Relaxed structures: Co8Si3Ge

A uniaxial stress strained Co8Si3Ge along [010]. Positive strain is tensile. Indices refer to the conventional cell of the ordered crystal (Pm). The atoms and the rest of the lattice relaxed, so that the only stress is the imposed one.

Co8Si3Ge (Pm), -1% uniaxial strain along [010], spin-polarized, relaxed in PBEsol (VASP):
{"group": "Pm", "cell": {"a": 4.856, "b": 3.655, "c": 7.047, "beta": 90.17}, "sites": [["Co", "1a", 0.0386, 0, 0.7778], ["Co", "1a", 0.1709, 0, 0.4397], ["Co", "1a", 0.5404, 0, 0.7179], ["Co", "1a", 0.6775, 0, 0.0637], ["Co", "1b", 0.3327, 0.5, 0.929], ["Co", "1b", 0.4607, 0.5, 0.2843], ["Co", "1b", 0.827, 0.5, 0.5652], ["Co", "1b", 0.9535, 0.5, 0.2236], ["Ge", "1a", 0.1999, 0, 0.1063], ["Si", "1a", 0.6996, 0, 0.3952], ["Si", "1b", 0.2997, 0.5, 0.6054], ["Si", "1b", 0.7995, 0.5, 0.892]]}

Co8Si3Ge (Pm), -2% uniaxial strain along [010], spin-polarized, relaxed in PBEsol (VASP):
{"group": "Pm", "cell": {"a": 4.869, "b": 3.618, "c": 7.078, "beta": 90.19}, "sites": [["Co", "1a", 0.0407, 0, 0.7776], ["Co", "1a", 0.1699, 0, 0.4396], ["Co", "1a", 0.5423, 0, 0.7181], ["Co", "1a", 0.6762, 0, 0.0637], ["Co", "1b", 0.3345, 0.5, 0.9288], ["Co", "1b", 0.4588, 0.5, 0.2841], ["Co", "1b", 0.828, 0.5, 0.5653], ["Co", "1b", 0.9512, 0.5, 0.2243], ["Ge", "1a", 0.1991, 0, 0.1067], ["Si", "1a", 0.6992, 0, 0.3946], ["Si", "1b", 0.3, 0.5, 0.606], ["Si", "1b", 0.8, 0.5, 0.8912]]}

Co8Si3Ge (Pm), -3% uniaxial strain along [010], spin-polarized, relaxed in PBEsol (VASP):
{"group": "Pm", "cell": {"a": 4.883, "b": 3.581, "c": 7.109, "beta": 90.22}, "sites": [["Co", "1a", 0.0427, 0, 0.7774], ["Co", "1a", 0.1687, 0, 0.4394], ["Co", "1a", 0.5442, 0, 0.7183], ["Co", "1a", 0.6749, 0, 0.0637], ["Co", "1b", 0.3364, 0.5, 0.9285], ["Co", "1b", 0.4569, 0.5, 0.2838], ["Co", "1b", 0.8292, 0.5, 0.5655], ["Co", "1b", 0.9489, 0.5, 0.2251], ["Ge", "1a", 0.1981, 0, 0.107], ["Si", "1a", 0.6987, 0, 0.3941], ["Si", "1b", 0.3005, 0.5, 0.6066], ["Si", "1b", 0.8006, 0.5, 0.8906]]}

Co8Si3Ge (Pm), -3% uniaxial strain along [010], other dimensions held, spin-polarized, relaxed in PBEsol (VASP):
{"group": "Pm", "cell": {"a": 4.845, "b": 3.581, "c": 7.017, "beta": 90.13}, "sites": [["Co", "1a", 0.0423, 0, 0.7772], ["Co", "1a", 0.1688, 0, 0.439], ["Co", "1a", 0.5438, 0, 0.7187], ["Co", "1a", 0.6749, 0, 0.0642], ["Co", "1b", 0.3359, 0.5, 0.9285], ["Co", "1b", 0.4572, 0.5, 0.2831], ["Co", "1b", 0.8291, 0.5, 0.5657], ["Co", "1b", 0.9497, 0.5, 0.2248], ["Ge", "1a", 0.1973, 0, 0.1062], ["Si", "1a", 0.6972, 0, 0.3951], ["Si", "1b", 0.3019, 0.5, 0.6054], ["Si", "1b", 0.802, 0.5, 0.892]]}
